Computed properties of Sc7GaN8 (P4/mmm)

Sc7GaN8 was derived from Sc7InN8 (P4/mmm; itself made from ScN by substitution) by replacing In by Ga.

How was it computed?
The geometry is from HSE06 (our DFT code, 420 eV cutoff) under symmetry constraints. Values from r2SCAN (our DFT code) and the machine-learned potential PET-OMAD-S follow a separate relaxation.

Computing times, on virtual CPUs of a shared AMD EPYC server
Method | k-points | One run
HSE06 (our DFT code) | 8×8×2 | 48 s on 4 CPUs
r2SCAN (our DFT code) | 8×8×2 | 35 s on 1 CPU
r2SCAN+D3(BJ)-ATM (our DFT code) | 8×8×2 | 69 s on 2 CPUs
PBE0 (our DFT code) | 5×5×1 | 51 s on 1 CPU
PET-OMAD-S | n/a | under 1 s on 1 CPU
One run is the wall time to compute the 16-atom cell from scratch, at fixed geometry with those k-points, plus any analysis of its bands, orbitals and charges, which differs between methods. Semilocal runs correct the energies, forces and stresses of PBE0 (our DFT code) for a coarse k-mesh, and a single run's time leaves them out.

Where are the atoms?
The crystal is tetragonal (P4/mmm). Its primitive cell in fractional coordinates:
a, b, c = 3.161, 3.161, 17.779 Å; α, β, γ = 90°, 90°, 90°
N 0 0 0.7473
N 0.5 0.5 0.8734
N 0 0 0
N 0.5 0.5 0.1266
N 0 0 0.2527
N 0.5 0.5 0.3801
N 0 0 0.5
N 0.5 0.5 0.6199
Sc 0 0 0.6196
Sc 0.5 0.5 0.747
Sc 0 0 0.8735
Sc 0.5 0.5 0
Sc 0 0 0.1265
Sc 0.5 0.5 0.253
Sc 0 0 0.3804
Ga 0.5 0.5 0.5

Sc has 6 N at 2.13 to 2.27 Å; Ga has 6 N at 2.13 to 2.23 Å.

What is known of its stability?
At 0 K, PBEsol in our DFT code finds it unstable, with imaginary vibration at the zone centre (down to 45i cm⁻¹).

What does the calculation predict?
Property | HSE06 | r2SCAN | PET-OMAD-S
Band gap (eV) | 1.02 | 0.42 | n/a
Formation energy (eV/atom) | −1.825 | −1.922 | −1.842
Volume per atom (Å³) | 11.10 | 11.17 | 10.96
Bulk modulus (GPa) | n/a | n/a | 192
Harmonic-mean electron mass (m_e) | n/a | 0.249 | n/a
Harmonic-mean hole mass (m_e) | n/a | 0.36 | n/a

PBE0 typically makes a semiconductor's gap 0.5 eV too wide. The hybrid PBE0 in our DFT code disagrees on the band gap, giving 1.71 eV. Local-orbital LDA in the program CP2K disagrees on the band gap, giving 0.00 eV.